Orthorhombic CuHg2InS4 from first principles

The starting structure is a calculated one from the Alexandria database (agm004852744).

How was it computed?
Structure relaxed by r2SCAN in our DFT code. Also run on that structure: the hybrid HSE06 (VASP) and the hybrid r2SCANh+SOC (our DFT code). Relaxed separately: PBEsol (our DFT code).

Computing times, on virtual CPUs of a shared AMD EPYC server
Method | k-points | One run
r2SCAN (our DFT code) | 3×4×4 | 2.1 min on 1 CPU
r2SCAN (VASP) | 3×4×4 | not given
PBEsol (our DFT code) | 3×4×4 | 68 s on 1 CPU
r2SCAN+SOC (our DFT code) | 3×4×4 | 2.4 min on 4 CPUs
HSE06 (VASP) | 2×2×2 | not given
r2SCANh+SOC (our DFT code) | 2×2×2 | 3 min on 6 CPUs
One run is the wall time to compute the 16-atom cell from scratch, at fixed geometry with those k-points, plus any analysis of its bands, orbitals and charges, which differs between methods.

The formation energy's elemental references include the S8 molecule. r2SCANh is a global hybrid on r2SCAN.

Where are the atoms?
Orthorhombic, Pmn21 (No. 31), with a = 8.024 Å, b = 7.057 Å, c = 6.650 Å
S 2a (0, 0.842, 0.347), 2a (0, 0.140, 0.877), 4b (0.264, 0.320, 0.393)
Cu 2a (0, 0.838, 0.001)
In 2a (0, 0.162, 0.503)
Hg 4b (0.251, 0.332, 0.006)

In has 4 S at 2.49 to 2.50 Å; Cu has 4 S at 2.29 to 2.31 Å; Hg has 4 S at 2.57 to 2.58 Å.

What does the calculation predict?
Property | Method and value
Band gap (eV) | r2SCAN gives 0.00, HSE06 gives 0.78, PBEsol gives 0.00, r2SCANh+SOC gives 0.57
Formation energy (eV/atom) | r2SCAN gives −0.443, PBEsol gives −0.358
Volume per atom (Å³) | r2SCAN gives 23.53, PBEsol gives 22.96
Highest TO phonon at Γ (cm⁻¹) | PBEsol gives 315

It has no band gap in r2SCAN. LMBJ in the program VASP has no result, as it failed a test of convergence.

What is known of its stability?
At 0 K, PBEsol finds no imaginary vibration at the zone centre.